Relaxed structures: Bi4V2O11

In Bi4V2O11, one V atom in 4 was replaced by Mo or W. All runs used one cell of 34 atoms, in which the atoms and the lattice relaxed.

Bi4V2O11 (P-1), relaxed in r2SCAN:
{"group": "P-1", "cell": {"a": 5.665, "b": 5.674, "c": 8.168, "alpha": 86.88, "beta": 72.41, "gamma": 85.67}, "sites": [["Bi", "2i", 0.085, 0.2617, 0.846], ["Bi", "2i", 0.4685, 0.2506, 0.1641], ["O", "1b", 0, 0, 0.5], ["O", "2i", 0.1949, 0.5621, 0.3563], ["O", "2i", 0.2371, 0.9839, 0.0064], ["O", "2i", 0.2574, 0.4881, 0.9878], ["O", "2i", 0.2707, 0.6619, 0.6677], ["O", "2i", 0.4876, 0.1143, 0.6515], ["V", "2i", 0.2473, 0.7716, 0.4736]]}

Mo substituting for V in Bi4V2O11 (P-1), 1 in 4, spin-polarized, relaxed in r2SCAN:
34
Lattice="-5.4106 5.5613 -0.208 -5.8542 -5.7236 -0.0188 0.0967 -2.9637 7.9337" pbc="T T T"
O -3.968 -0.948 1.041
O -5.296 -3.619 1.18
O -4.952 1.895 1.165
O -9.429 -1.019 1.262
O -7.642 0.926 1.277
O -1.949 0.745 1.391
V -8.251 -0.339 2.214
O -6.909 -1.554 2.395
Mo -2.856 -0.52 2.369
V -5.661 -2.823 2.647
O -1.45 -1.773 2.558
V -5.567 2.566 2.62
O -4.258 -2.122 3.337
O -10.246 -2.447 3.536
O -8.864 0.213 3.727
O -6.255 1.39 3.704
O -6.269 -3.864 3.808
O -3.236 0.352 3.891
Bi -8.425 -3.383 5.166
Bi -2.815 -3.422 5.204
Bi -5.443 -0.213 5.203
Bi -5.702 -5.955 5.258
O -6.986 -1.765 6.297
O -4.384 -4.573 6.361
O -9.787 -1.804 6.374
O -6.951 0.998 6.404
O -4.102 1.074 6.369
O -7.187 -4.67 6.462
O -4.101 -1.778 6.547
O -1.261 -1.672 6.514
Bi -8.409 -0.49 7.519
Bi -5.606 -2.975 7.656
Bi -2.783 -0.401 7.707
Bi -5.878 -8.552 7.885

Mo substituting for V in Bi4V2O11 (P-1), 1 in 4, spin-polarized, relaxed in PBEsol:
34
Lattice="-5.3724 5.5344 -0.2162 -5.8264 -5.7097 -0.0356 0.1108 -2.9482 7.8947" pbc="T T T"
O -3.976 -0.969 1.055
O -4.898 1.892 1.147
O -5.216 -3.605 1.187
O -9.389 -1.089 1.2
O -7.595 0.876 1.21
O -1.947 0.723 1.388
V -8.226 -0.376 2.165
O -6.88 -1.573 2.376
Mo -2.843 -0.526 2.361
V -5.608 -2.81 2.637
O -1.453 -1.763 2.562
V -5.513 2.557 2.604
O -4.226 -2.075 3.363
O -10.179 -2.429 3.533
O -8.866 0.193 3.649
O -6.228 1.376 3.664
O -6.234 -3.866 3.789
O -3.237 0.369 3.864
Bi -8.335 -3.356 5.111
Bi -5.601 -5.927 5.16
Bi -2.741 -3.323 5.216
Bi -5.385 -0.238 5.154
O -6.938 -1.751 6.205
O -4.311 -4.562 6.339
O -9.721 -1.806 6.301
O -1.281 -1.709 6.394
O -6.841 1.027 6.429
O -4.045 1.07 6.353
O -7.101 -4.633 6.457
O -4.074 -1.758 6.477
Bi -8.376 -0.473 7.485
Bi -5.602 -2.982 7.598
Bi -2.756 -0.376 7.674
Bi -0.014 -2.875 7.801

W substituting for V in Bi4V2O11 (P-1), 1 in 4, spin-polarized, relaxed in r2SCAN:
34
Lattice="-5.4101 5.5816 -0.1979 -5.8661 -5.7559 0.0023 0.0718 -2.9832 7.9658" pbc="T T T"
O -3.889 -0.865 1.025
O -5.044 1.879 1.121
O -5.333 -3.635 1.224
O -9.474 -1.027 1.2
O -7.595 0.833 1.376
O -1.905 0.786 1.647
V -8.309 -0.415 2.238
W -2.837 -0.495 2.423
O -6.999 -1.66 2.489
V -5.694 -2.873 2.695
O -1.557 -1.754 2.745
V -5.498 2.595 2.662
O -4.301 -2.091 3.282
O -10.175 -2.415 3.564
O -8.92 0.174 3.728
O -6.198 -3.917 3.932
O -3.458 0.367 3.872
O -6.285 1.523 3.924
Bi -5.691 -5.936 5.24
Bi -8.433 -3.343 5.222
Bi -5.521 -0.184 5.181
Bi -2.764 -3.414 5.251
O -7.303 -4.8 6.426
O -4.376 -4.728 6.444
O -7.104 -1.816 6.368
O -4.181 1.087 6.393
O -9.836 -1.911 6.457
O -1.357 -1.792 6.49
O -7.007 0.955 6.49
O -4.173 -1.745 6.56
Bi -8.513 -0.477 7.573
Bi -2.797 -0.383 7.636
Bi -0.002 -2.921 7.84
Bi -5.627 -2.846 7.777

W substituting for V in Bi4V2O11 (P-1), 1 in 4, spin-polarized, relaxed in PBEsol:
34
Lattice="-5.3776 5.5479 -0.2321 -5.8152 -5.707 -0.0253 0.1194 -2.9689 7.9248" pbc="T T T"
O -4.037 -0.938 1.104
O -5.228 -3.609 1.192
O -9.383 -1.096 1.179
O -7.599 0.885 1.199
O -4.913 1.891 1.151
O -1.957 0.678 1.465
V -8.228 -0.377 2.17
O -6.876 -1.562 2.388
W -2.855 -0.558 2.401
V -5.598 -2.8 2.648
O -1.492 -1.787 2.614
V -5.519 2.533 2.62
O -4.178 -2.065 3.373
O -10.179 -2.424 3.544
O -8.878 0.186 3.662
O -6.237 1.368 3.68
O -6.222 -3.837 3.844
O -3.288 0.38 3.871
Bi -8.304 -3.336 5.119
Bi -5.573 -5.917 5.174
Bi -5.414 -0.253 5.188
Bi -2.747 -3.334 5.266
O -6.96 -1.748 6.233
O -9.718 -1.811 6.32
O -4.309 -4.581 6.392
O -1.286 -1.729 6.413
O -4.056 1.063 6.378
O -7.121 -4.638 6.472
O -4.094 -1.749 6.499
O -6.846 1.019 6.454
Bi -8.399 -0.486 7.524
Bi -5.61 -2.959 7.654
Bi -2.759 -0.332 7.668
Bi 0.002 -2.886 7.806

W substituting for V in Bi4V2O11 (P-1), 1 in 4, spin-polarized, relaxed in HSE06:
34
Lattice="-5.4252 5.6405 -0.2203 -5.9482 -5.8793 0.0341 0.0483 -3.0662 8.0661" pbc="T T T"
Bi -5.96 -5.631 0.038
O -3.979 -0.93 1.077
O -5.116 1.922 1.137
O -5.407 -3.802 1.293
O -9.525 -1.056 1.256
O -7.591 0.714 1.358
O -1.897 0.616 1.656
V -8.312 -0.487 2.229
W -2.895 -0.589 2.443
O -7.082 -1.78 2.464
V -5.786 -2.981 2.744
V -5.574 2.589 2.711
O -1.686 -1.892 2.818
O -4.416 -2.2 3.325
O -10.398 -2.504 3.65
O -8.878 0.125 3.739
O -3.525 0.318 3.842
O -6.303 -3.981 3.959
O -6.342 1.469 3.961
Bi -2.89 -3.747 5.168
Bi -5.499 -0.172 5.24
Bi -8.532 -3.43 5.355
Bi -5.901 -6.149 5.486
O -7.139 0.845 6.438
O -4.185 1.069 6.432
O -4.439 -4.95 6.507
O -7.444 -4.894 6.513
O -7.181 -1.923 6.453
O -9.882 -2.03 6.593
O -4.175 -1.749 6.665
O -1.209 -1.615 6.773
Bi -8.532 -0.534 7.577
Bi -2.868 -0.345 7.704
Bi -5.616 -2.82 7.867
